AgMnNbO4 (P4122)

The starting structure is that of LiZnNbO4 (P4122), with Zn replaced by Mn, and Li replaced by Ag.

VASP relaxed the atoms and the lattice in PBE+U, with PBE PAW potentials (O, Mn_pv, Nb_pv, Ag), a 520 eV cutoff, Gaussian smearing of 0.05 eV, U = 3.9 eV on Mn d and 4×4×3 k-points along the computed cell's own vectors. r2SCAN was run once at that geometry, with no U, from the same starting spins. The spins are collinear and spin–orbit coupling is left out, so no moment has an orbital part. An atom's moment is the part within a sphere round it, so the atoms' moments needn't add up to the cell's. In a test, such moments on V to Ni lay typically 0.2 to 0.4 μB from measured ordered moments. In a test, a search of spin orders like the one below ended with antiparallel spins for three in four known antiferromagnets, and with parallel ones for seven in eight ferromagnets.

Computing times, on virtual CPUs of a shared Intel Xeon server
Method | k-points | Work | Runs | Total CPU time
PBE+U (VASP) | 4×4×3 | 1 cell of 28 atoms, relaxed | 6 | 3.8 h
r2SCAN (VASP) | 4×4×3 | 1 cell of 28 atoms, fixed geometry | 1 | 51 min
A total includes any relaxation, mostly from another method's geometry, and further runs for band edges, spin states, other properties or references, whose cells and meshes can differ.

The PBE+U formation energy is against the pure elements, each relaxed by the same method but with no U on Mn. It includes the fitted corrections of Wang et al. (2021) that the Materials Project uses: −0.687 eV for each O and −1.668 eV for each Mn. In a test on known compounds, such values lay typically 0.05 eV per atom from measured enthalpies, and over 0.18 in one case of ten. It doesn't show whether the crystal is stable against other compounds.

The crystal is tetragonal (P4122). Its 28-atom cell in POSCAR format:
AgMnNbO4
1.0
6.611 0 0
0 6.611 0
0 0 8.7238
O Mn Nb Ag
16 4 4 4
Direct
0.2982 0.9719 0.9543
0.0281 0.2982 0.2043
0.9719 0.7018 0.7043
0.2982 0.0281 0.5457
0.7018 0.9719 0.0457
0.7018 0.0281 0.4543
0.9719 0.2982 0.7957
0.0281 0.7018 0.2957
0.2864 0.5234 0.02
0.4766 0.2864 0.27
0.5234 0.7136 0.77
0.2864 0.4766 0.48
0.7136 0.5234 0.98
0.7136 0.4766 0.52
0.5234 0.2864 0.73
0.4766 0.7136 0.23
0.2691 0.2691 0.875
0.7309 0.2691 0.125
0.2691 0.7309 0.625
0.7309 0.7309 0.375
0.5 0.228 0.5
0.772 0.5 0.75
0.228 0.5 0.25
0.5 0.772 0
0 0.1978 0.5
0.8022 0 0.75
0.1978 0 0.25
0 0.8022 0

Spin moments in μB, in the same order of atoms:
PBE+U: 0.00 0.00 0.00 0.00 0.00 0.00 0.00 0.00 0.01 −0.01 −0.01 −0.01 −0.01 0.01 0.01 0.01 4.59 −4.59 −4.59 4.59 0.00 0.00 0.00 0.00 0.00 0.00 0.00 0.00
r2SCAN: 0.01 −0.01 −0.01 −0.01 −0.01 0.01 0.01 0.01 0.02 −0.02 −0.02 −0.02 −0.02 0.02 0.02 0.02 4.48 −4.48 −4.48 4.48 0.00 0.00 0.00 0.00 0.00 0.00 0.00 0.00

Net spin moment of the 28-atom cell: PBE+U gives 0.00 μB, r2SCAN gives 0.00 μB
Formation energy: PBE+U gives −2.129 eV/atom
Volume: PBE+U gives 13.62 Å³ per atom

In PBE+U the state given has antiparallel spins that cancel, and a gap at the computed k-points. Its spins started with sizes of 5 μB on Mn. The crystal was first relaxed from a start with parallel spins, and two other patterns of signs were then tried at that geometry. The lower lay 6 meV per atom of Mn below the first state, so it was relaxed in its turn and is the one given. The first had parallel spins, with a net moment of 20.00 μB for this cell. So small a difference leaves the true order open. The relaxation kept the symmetry of the atoms and their starting spins. Any distortions of under 0.02 Å were then averaged out.